Relaxed structures: SrPbTi2O6

Biaxial strain was applied to SrPbTi2O6 in the (001) plane. Positive strain is tensile. The atoms and the rest of the lattice relaxed, so that the only stress is the imposed one.

SrPbTi2O6 (I-42m), +1.5% biaxial strain in the (001) plane, relaxed in PBEsol (VASP):
{"group": "I-42m", "cell": {"a": 5.6, "c": 7.753}, "sites": [["O", "4c", 0, 0.5, 0], ["O", "8i", 0.2394, 0.2394, 0.7501], ["Pb", "2b", 0, 0, 0.5], ["Sr", "2a", 0, 0, 0], ["Ti", "4d", 0, 0.5, 0.25]]}

SrPbTi2O6 (I-42m), +3% biaxial strain in the (001) plane, relaxed in PBEsol (VASP):
{"group": "I-42m", "cell": {"a": 5.683, "c": 7.681}, "sites": [["O", "4c", 0, 0.5, 0], ["O", "8i", 0.246, 0.246, 0.75], ["Pb", "2b", 0, 0, 0.5], ["Sr", "2a", 0, 0, 0], ["Ti", "4d", 0, 0.5, 0.25]]}

SrPbTi2O6 (I-42m), +4.5% biaxial strain in the (001) plane, relaxed in PBEsol (VASP):
{"group": "I4/mmm", "cell": {"a": 5.766, "c": 7.618}, "sites": [["O", "4c", 0, 0.5, 0], ["O", "8f", 0.25, 0.25, 0.25], ["Pb", "2b", 0, 0, 0.5], ["Sr", "2a", 0, 0, 0], ["Ti", "4d", 0, 0.5, 0.25]]}

SrPbTi2O6 (I-42m), +4.5% biaxial strain in the (001) plane, other dimensions held, relaxed in PBEsol (VASP):
{"group": "I-42m", "cell": {"a": 5.766, "c": 7.84}, "sites": [["O", "4c", 0, 0.5, 0], ["O", "8i", 0.2465, 0.2465, 0.75], ["Pb", "2b", 0, 0, 0.5], ["Sr", "2a", 0, 0, 0], ["Ti", "4d", 0, 0.5, 0.25]]}
